Computed properties of CaMgRh4O8 (F-43m)

This crystal was modelled from MgRh2O4 (Fd-3m) by replacing 50% of the Mg by Ca in an ordered pattern.

PBE: plane-wave DFT (VASP), gave the structure
HSE06: hybrid DFT (VASP), at the PBE geometry
SevenNet-0: machine-learned potential, relaxed for itself

Computing times, on virtual CPUs of a shared server
Method | k-points | One run
PBE (VASP) | 5×5×5 | not given
r2SCAN (GPAW) | 5×5×5 | 11 min on 6 CPUs
HSE06 (VASP) | 3×3×3 | not given
SevenNet-0 | n/a | under 1 s on 1 CPU
One run is the wall time to compute the 14-atom cell from scratch, at fixed geometry with those k-points, plus any analysis of its bands, orbitals and charges, which differs between methods.

The HSE06 k-mesh misses a band edge, which was reached by a step of 0.33 eV along the PBE bands.

The crystal is cubic (F-43m). Its primitive cell in extended XYZ format, in Å:
14
Lattice="0 4.3977 4.3977 4.3977 0 4.3977 4.3977 4.3977 0" pbc="T T T"
O 5.332 7.862 5.332
O 5.597 5.597 3.198
O 3.198 3.198 3.198
O 3.198 5.597 5.597
O 7.862 7.862 7.862
O 7.862 5.332 5.332
O 5.597 3.198 5.597
O 5.332 5.332 7.862
Ca 6.597 6.597 6.597
Mg 4.398 4.398 4.398
Rh 3.301 3.301 1.096
Rh 3.301 1.096 3.301
Rh 1.096 3.301 3.301
Rh 1.096 1.096 1.096

Ca has 4 O at 2.19 Å; Mg has 4 O at 2.08 Å; Rh has 6 O at 2.04 to 2.11 Å.

Band gap (eV): PBE gives 1.06, HSE06 gives 3.08
Formation energy (eV/atom): PBE gives −1.337, SevenNet-0 gives −1.321
Volume per atom (Å³): PBE gives 12.15, SevenNet-0 gives 12.32
Bulk modulus (GPa): PBE gives 161, SevenNet-0 gives 153
Shear modulus (GPa): PBE gives 40, SevenNet-0 gives 17

In PBE the gap is indirect; the valence edge is mainly Rh d; the conduction edge is mainly Rh d.

At 0 K, PBE finds no imaginary vibration at the zone centre. Its PBE energy of mixing from MgRh2O4 and CaRh2O4 in the Fd-3m structure is +15 meV/atom.